Crystal record: Fe4Pd2Pt3 (Fmm2)

This crystal was modelled from Fe4Pd5 (I4/mmm) by replacing 60% of the Pd by Pt in an ordered pattern.

How was it computed?
We optimised the atoms and lattice with plane-wave r2SCAN in our DFT code, keeping the symmetry. We then ran the hybrid HSE06 (our DFT code) on the result. For comparison we relaxed it with PBEsol (our DFT code).

Computing times, on virtual CPUs of a shared AMD EPYC server
Method | k-points | One run
r2SCAN (our DFT code) | 10×10×10 | 3.3 min on 4 CPUs
r2SCAN (VASP) | 10×10×10 | not given
PBEsol (our DFT code) | 10×10×10 | 2 min on 4 CPUs
MS1 (VASP) | 10×10×10 | not given
r2SCAN+rVV10 (our DFT code) | 10×10×10 | 3.6 min on 2 CPUs
HSE06 (our DFT code) | 10×10×10 | 5.5 min on 16 CPUs
HISS (our DFT code) | 10×10×10 | 6.4 min on 16 CPUs
PBEsol+DMFT (w2dynamics) | 10×10×10 | not given
One run is the wall time to compute the 9-atom cell from scratch, at fixed geometry with those k-points, plus any analysis of its bands, orbitals and charges, which differs between methods. DMFT's k-points and times are for primitive cells, which can have fewer atoms, and one run covers its bands and all the iterations of its loop.

r2SCAN tends to overstate a metal's moments. HSE06 tends to make a metal's bands too wide and its moments too large, so a GGA is often nearer to measurement. The density of states is a broadened average over interpolated bands, and can be 20% or more from the value at the Fermi level itself. Bulk Fe4Pd2Pt3 was computed with parallel spins. At its relaxed geometry under PBEsol, the lower of two antiparallel starts ends within 15 meV per magnetic atom, so the true order is left open.

Where are the atoms?
{"space_group": "Fmm2 (No. 42)", "abc_angstrom": [3.87, 11.748, 11.148], "angles": [90, 90, 90], "sites": [["Fe", "8c", 0, 0.3358, 0.3314], ["Fe", "8c", 0, 0.1642, 0.169], ["Pd", "4a", 0, 0, 0.9999], ["Pt", "8c", 0, 0.3298, 0.0004], ["Pt", "4a", 0, 0, 0.3308], ["Pd", "4a", 0, 0, 0.6677]]}

What does the calculation predict?
Property | Method and value
Formation energy (eV/atom) | r2SCAN gives −0.201, PBEsol gives −0.091
Spin moment per atom (μB) | r2SCAN gives 1.62, HSE06 gives 1.72, PBEsol gives 1.44
Volume per atom (Å³) | r2SCAN gives 14.08, PBEsol gives 13.54
Density of states within 0.4 eV of E_F (states/eV per atom) | r2SCAN gives 0.71, HSE06 gives 0.33, PBEsol gives 0.99

It has no band gap in r2SCAN. It has none in HSE06 or HISS either. Dynamical mean-field theory (PBEsol+DMFT in w2dynamics; U = 6.6 eV and J = 0.82 eV on Fe d; U = 5.1 eV and J = 0.7 eV on Pd d) describes the paramagnet at 600 K. Such results depend on U and J. The paramagnet is a bad metal, in which d electrons of Fe scatter too strongly to form quasiparticles, so it has no mass enhancement. It has unscreened d moments of up to 2.7 μB.

What is known of its stability?
At 0 K, the machine-learned potential MACE-MPA-0 finds no imaginary vibration in a supercell of 72 atoms.